Relaxed structures: Ga6P4AsSb

One point defect at a time was put into Ga6P4AsSb: P vacancy (site 1 of 4); As-on-P antisite (site 3 of 4); P vacancy (site 4 of 4). The perfect cell has 36 atoms. Its lattice was held, and the atoms relaxed.

A neutral P vacancy (site 1 of 4) in Ga6P4AsSb (P3m1), 36-atom cell, relaxed in r2SCAN:
{"group": "P31m", "cell": {"a": 6.856, "c": 19.442}, "sites": [["As", "3c", 0, 0.3214, 0.9591], ["Ga", "1a", 0, 0, 0.0237], ["Ga", "1a", 0, 0, 0.5066], ["Ga", "2b", "1/3", "2/3", 0.5066], ["Ga", "2b", "1/3", "2/3", 0.9962], ["Ga", "3c", 0, 0.3275, 0.8318], ["Ga", "3c", 0, 0.3313, 0.345], ["Ga", "3c", 0, 0.6657, 0.6693], ["Ga", "3c", 0, 0.6886, 0.1441], ["P", "1a", 0, 0, 0.6296], ["P", "2b", "1/3", "2/3", 0.1167], ["P", "2b", "1/3", "2/3", 0.629], ["P", "3c", 0, 0.3341, 0.4664], ["P", "3c", 0, 0.6637, 0.7919], ["Sb", "3c", 0, 0.6686, 0.2841]]}

A neutral P vacancy (site 1 of 4) in Ga6P4AsSb (P3m1), 36-atom cell, relaxed in PBEsol:
{"group": "P31m", "cell": {"a": 6.839, "c": 19.399}, "sites": [["As", "3c", 0, 0.3188, 0.9604], ["Ga", "1a", 0, 0, 0.0289], ["Ga", "1a", 0, 0, 0.5075], ["Ga", "2b", "1/3", "2/3", 0.5074], ["Ga", "2b", "1/3", "2/3", 0.9976], ["Ga", "3c", 0, 0.3269, 0.833], ["Ga", "3c", 0, 0.3315, 0.3455], ["Ga", "3c", 0, 0.6655, 0.6703], ["Ga", "3c", 0, 0.7028, 0.1369], ["P", "1a", 0, 0, 0.6305], ["P", "2b", "1/3", "2/3", 0.1182], ["P", "2b", "1/3", "2/3", 0.6298], ["P", "3c", 0, 0.334, 0.467], ["P", "3c", 0, 0.6633, 0.7929], ["Sb", "3c", 0, 0.6692, 0.2802]]}

A neutral As-on-P antisite (site 3 of 4) in Ga6P4AsSb (P3m1), 36-atom cell, relaxed in r2SCAN:
{"group": "P31m", "cell": {"a": 6.856, "c": 19.442}, "sites": [["As", "1a", 0, 0, 0.6287], ["As", "3c", 0, 0.3329, 0.9536], ["Ga", "1a", 0, 0, 0.5037], ["Ga", "1a", 0, 0, 0.9968], ["Ga", "2b", "1/3", "2/3", 0.5064], ["Ga", "2b", "1/3", "2/3", 0.9965], ["Ga", "3c", 0, 0.333, 0.8277], ["Ga", "3c", 0, 0.3344, 0.347], ["Ga", "3c", 0, 0.6585, 0.6682], ["Ga", "3c", 0, 0.6667, 0.1562], ["P", "1a", 0, 0, 0.118], ["P", "2b", "1/3", "2/3", 0.1179], ["P", "2b", "1/3", "2/3", 0.6284], ["P", "3c", 0, 0.3344, 0.4674], ["P", "3c", 0, 0.6655, 0.7897], ["Sb", "3c", 0, 0.6673, 0.2916]]}

A neutral As-on-P antisite (site 3 of 4) in Ga6P4AsSb (P3m1), 36-atom cell, relaxed in PBEsol:
{"group": "P31m", "cell": {"a": 6.839, "c": 19.399}, "sites": [["As", "1a", 0, 0, 0.629], ["As", "3c", 0, 0.3329, 0.9534], ["Ga", "1a", 0, 0, 0.5038], ["Ga", "1a", 0, 0, 0.9967], ["Ga", "2b", "1/3", "2/3", 0.5068], ["Ga", "2b", "1/3", "2/3", 0.9964], ["Ga", "3c", 0, 0.333, 0.8274], ["Ga", "3c", 0, 0.3347, 0.3477], ["Ga", "3c", 0, 0.6581, 0.6684], ["Ga", "3c", 0, 0.6667, 0.1554], ["P", "1a", 0, 0, 0.118], ["P", "2b", "1/3", "2/3", 0.1179], ["P", "2b", "1/3", "2/3", 0.6286], ["P", "3c", 0, 0.3345, 0.4679], ["P", "3c", 0, 0.6655, 0.7898], ["Sb", "3c", 0, 0.6676, 0.291]]}

A neutral P vacancy (site 4 of 4) in Ga6P4AsSb (P3m1), 36-atom cell, spin-polarized, relaxed in r2SCAN:
{"group": "P31m", "cell": {"a": 6.856, "c": 19.442}, "sites": [["As", "3c", 0, 0.6706, 0.9474], ["Ga", "1a", 0, 0, 0.1539], ["Ga", "1a", 0, 0, 0.6885], ["Ga", "2b", "1/3", "2/3", 0.1542], ["Ga", "2b", "1/3", "2/3", 0.6677], ["Ga", "3c", 0, 0.3282, 0.5117], ["Ga", "3c", 0, 0.3341, 0.9918], ["Ga", "3c", 0, 0.6659, 0.3506], ["Ga", "3c", 0, 0.6788, 0.8192], ["P", "2b", "1/3", "2/3", 0.7881], ["P", "3c", 0, 0.3266, 0.6338], ["P", "3c", 0, 0.3343, 0.115], ["P", "3c", 0, 0.6641, 0.4715], ["Sb", "1a", 0, 0, 0.2923], ["Sb", "2b", "1/3", "2/3", 0.2918]]}

A neutral P vacancy (site 4 of 4) in Ga6P4AsSb (P3m1), 36-atom cell, spin-polarized, relaxed in PBEsol (doubtful):
{"group": "P31m", "cell": {"a": 6.839, "c": 19.399}, "sites": [["As", "3c", 0, 0.6709, 0.9462], ["Ga", "1a", 0, 0, 0.1532], ["Ga", "1a", 0, 0, 0.6911], ["Ga", "2b", "1/3", "2/3", 0.1537], ["Ga", "2b", "1/3", "2/3", 0.6682], ["Ga", "3c", 0, 0.3277, 0.5126], ["Ga", "3c", 0, 0.3339, 0.9911], ["Ga", "3c", 0, 0.6658, 0.3514], ["Ga", "3c", 0, 0.6866, 0.8174], ["P", "2b", "1/3", "2/3", 0.7887], ["P", "3c", 0, 0.3254, 0.6347], ["P", "3c", 0, 0.3346, 0.1145], ["P", "3c", 0, 0.6636, 0.4724], ["Sb", "1a", 0, 0, 0.292], ["Sb", "2b", "1/3", "2/3", 0.2915]]}
